Trigonal K2HF from first principles

This crystal was derived from Cs2HF (R-3m; itself made from CsF by substitution) by replacing Cs by K.

Method
The geometry is from PBE (GPAW, 600 eV cutoff) under symmetry constraints. Single-point runs followed with the hybrid HSE06 (VASP). Values from the machine-learned potential PET-MAD-S 1.6 and RPBE (Quantum ESPRESSO) follow a separate relaxation.

Computing times, on virtual CPUs of a shared server
Method | k-points | One run
PBE (GPAW) | 7×7×7 | 68 s on 2 CPUs
RPBE (Quantum ESPRESSO) | 7×7×7 | not given
HSE06 (VASP) | 4×4×4 | not given
PET-MAD-S 1.6 | n/a | under 1 s on 1 CPU
One run is the wall time to compute the 4-atom cell from scratch, at fixed geometry with those k-points, plus any analysis of its bands, orbitals and charges, which differs between methods.

The HSE06 k-mesh misses a band edge, which was reached by a step of 0.11 eV along the PBE bands. In PBE, the valence edge lies off the points of symmetry and was only roughly located, which at times puts the hole mass 10% or more off.

Structure
The crystal is trigonal (R-3m). Its primitive cell in fractional coordinates:
a, b, c = 3.91, 3.91, 6.782 Å; α, β, γ = 106.75°, 90°, 120°
H 0 0 0
F 0.5 0 0.5
K 0.753 0.5061 0.2591
K 0.247 0.4939 0.7409

K has 3 F at 2.73 and 3 H at 2.80 Å.

Properties
Band gap (eV): PBE gives 3.53, HSE06 gives 4.68, RPBE gives 3.69
Formation energy (eV/atom): PBE gives −1.451, PET-MAD-S 1.6 gives −1.631, RPBE gives −1.406
Volume per atom (Å³): PBE gives 21.17, PET-MAD-S 1.6 gives 20.25, RPBE gives 22.78
Bulk modulus (GPa): PBE gives 21, PET-MAD-S 1.6 gives 22
Harmonic-mean electron mass (m_e): PBE gives 0.573
Harmonic-mean hole mass (m_e): PBE gives 4.21
Shear modulus (GPa): PBE gives 14, PET-MAD-S 1.6 gives 16
Debye temperature from elasticity (K): PBE gives 317, PET-MAD-S 1.6 gives 336

In PBE the gap is indirect; the valence edge is mainly H s.

Stability
At 0 K, PBE finds no imaginary vibration at the zone centre.